Monoclinic SrCaC2H4O6Cl2 from first principles

SrCaC2H4O6Cl2 was modelled from CaCH2O3Cl (C2/m) by replacing 50% of the Ca by Sr in an ordered pattern.

Method
Structure relaxed by PBEsol in the program VASP. Also run on that structure: the hybrid HSE06@PBE (GPAW) and r2SCAN (VASP). Relaxed separately: the machine-learned potential MACE-MPA-0.

Computing times, on virtual CPUs of a shared server
Method | k-points | One run
PBEsol (VASP) | 5×5×5 | not given
r2SCAN (VASP) | 5×5×5 | not given
HSE06@PBE (GPAW) | 3×3×3 | 5.8 min on 4 CPUs
MACE-MPA-0 | n/a | under 1 s on 1 CPU
One run is the wall time to compute the 16-atom cell from scratch, at fixed geometry with those k-points, plus any analysis of its bands, orbitals and charges, which differs between methods.

The formation energy's elemental references include diamond-cubic C.

Structure
The crystal is monoclinic, Cm (No. 8), with a = 9.946 Å, b = 7.377 Å, c = 7.059 Å, β = 130.7°. Its sites are H 4b (0.398, 0.220, 0.954), 4b (0.081, 0.284, 0.020); C 4b (0.011, 0.395, 0.510); O 4b (0.401, 0.185, 0.516), 4b (0.123, 0.321, 0.505), 4b (0.490, 0.302, 0.985); Cl 2a (0.752, 0, 0.126), 2a (0.237, 0, 0.890); Sr 2a (0.135, 0, 0.383); Ca 2a (0.869, 0, 0.621). Sr has 6 O at 2.55 to 2.61 Å; Ca has 6 O at 2.41 to 2.52 Å.

Properties
Property | Method and value
Band gap (eV) | PBEsol gives 3.54, HSE06@PBE gives 5.27, r2SCAN gives 4.00
Formation energy (eV/atom) | PBEsol gives −1.757, MACE-MPA-0 gives −1.846
Volume per atom (Å³) | PBEsol gives 12.28, MACE-MPA-0 gives 13.43
Bulk modulus (GPa) | MACE-MPA-0 gives 32

In PBEsol the gap is indirect; the valence edge is mainly O p and Cl p; the conduction edge is mainly O p and C p.

Stability
At 0 K, MACE-MPA-0 finds no imaginary vibration in a supercell of 64 atoms.